Relaxed structures: KLaTi2O6

One point defect at a time was put into KLaTi2O6: Ti vacancy; Li interstitial. The perfect cell has 40 atoms. Its lattice was held, and the atoms relaxed.

A neutral Ti vacancy in KLaTi2O6 (P4/mmm), 40-atom cell, spin-polarized, relaxed in r2SCAN (VASP):
{"group": "P4mm", "cell": {"a": 7.812, "c": 7.839}, "sites": [["K", "4d", 0.2599, 0.2599, 0.9897], ["La", "4d", 0.2513, 0.2513, 0.5087], ["O", "1a", 0, 0, 0.002], ["O", "1a", 0, 0, 0.5003], ["O", "1b", 0.5, 0.5, 0.0257], ["O", "1b", 0.5, 0.5, 0.5086], ["O", "2c", 0, 0.5, 0.0011], ["O", "2c", 0, 0.5, 0.5029], ["O", "4e", 0, 0.2482, 0.7334], ["O", "4e", 0, 0.2516, 0.2688], ["O", "4f", 0.2354, 0.5, 0.7044], ["O", "4f", 0.2472, 0.5, 0.2839], ["Ti", "1a", 0, 0, 0.2457], ["Ti", "1a", 0, 0, 0.7636], ["Ti", "1b", 0.5, 0.5, 0.2428], ["Ti", "2c", 0, 0.5, 0.2389], ["Ti", "2c", 0, 0.5, 0.7569]]}

A neutral Ti vacancy in KLaTi2O6 (P4/mmm), 40-atom cell, spin-polarized, relaxed in PBEsol (VASP):
{"group": "P4mm", "cell": {"a": 7.773, "c": 7.804}, "sites": [["K", "4d", 0.2607, 0.2607, 0.9899], ["La", "4d", 0.2528, 0.2528, 0.5091], ["O", "1a", 0, 0, 0.0013], ["O", "1a", 0, 0, 0.5003], ["O", "1b", 0.5, 0.5, 0.0265], ["O", "1b", 0.5, 0.5, 0.5067], ["O", "2c", 0, 0.5, 0.0008], ["O", "2c", 0, 0.5, 0.5009], ["O", "4e", 0, 0.2482, 0.7312], ["O", "4e", 0, 0.2511, 0.2695], ["O", "4f", 0.2368, 0.5, 0.706], ["O", "4f", 0.2475, 0.5, 0.2835], ["Ti", "1a", 0, 0, 0.2461], ["Ti", "1a", 0, 0, 0.7622], ["Ti", "1b", 0.5, 0.5, 0.247], ["Ti", "2c", 0, 0.5, 0.2413], ["Ti", "2c", 0, 0.5, 0.7554]]}

A neutral Li interstitial in KLaTi2O6 (P4/mmm), 40-atom cell, relaxed in r2SCAN (VASP):
{"group": "P4mm", "cell": {"a": 7.812, "c": 7.839}, "sites": [["K", "1a", 0, 0, 0.9562], ["K", "1b", 0.5, 0.5, 0.004], ["K", "2c", 0, 0.5, 0.0024], ["La", "1a", 0, 0, 0.5369], ["La", "1b", 0.5, 0.5, 0.4995], ["La", "2c", 0, 0.5, 0.5025], ["Li", "1a", 0, 0, 0.2223], ["O", "4d", 0.2472, 0.2472, 0.501], ["O", "4d", 0.2518, 0.2518, 0], ["O", "4e", 0, 0.2419, 0.2634], ["O", "4e", 0, 0.251, 0.7332], ["O", "4f", 0.2476, 0.5, 0.2729], ["O", "4f", 0.2512, 0.5, 0.7286], ["Ti", "4d", 0.2507, 0.2507, 0.2464], ["Ti", "4d", 0.2537, 0.2537, 0.7597]]}

A neutral Li interstitial in KLaTi2O6 (P4/mmm), 40-atom cell, relaxed in PBEsol (VASP):
{"group": "P4mm", "cell": {"a": 7.773, "c": 7.804}, "sites": [["K", "1a", 0, 0, 0.9547], ["K", "1b", 0.5, 0.5, 0.0042], ["K", "2c", 0, 0.5, 0.0027], ["La", "1a", 0, 0, 0.5371], ["La", "1b", 0.5, 0.5, 0.4994], ["La", "2c", 0, 0.5, 0.5026], ["Li", "1a", 0, 0, 0.2225], ["O", "4d", 0.2456, 0.2456, 0.5011], ["O", "4d", 0.2525, 0.2525, 0.0001], ["O", "4e", 0, 0.2429, 0.2633], ["O", "4e", 0, 0.2513, 0.7335], ["O", "4f", 0.2479, 0.5, 0.2752], ["O", "4f", 0.2513, 0.5, 0.7264], ["Ti", "4d", 0.2507, 0.2507, 0.2471], ["Ti", "4d", 0.2536, 0.2536, 0.7588]]}
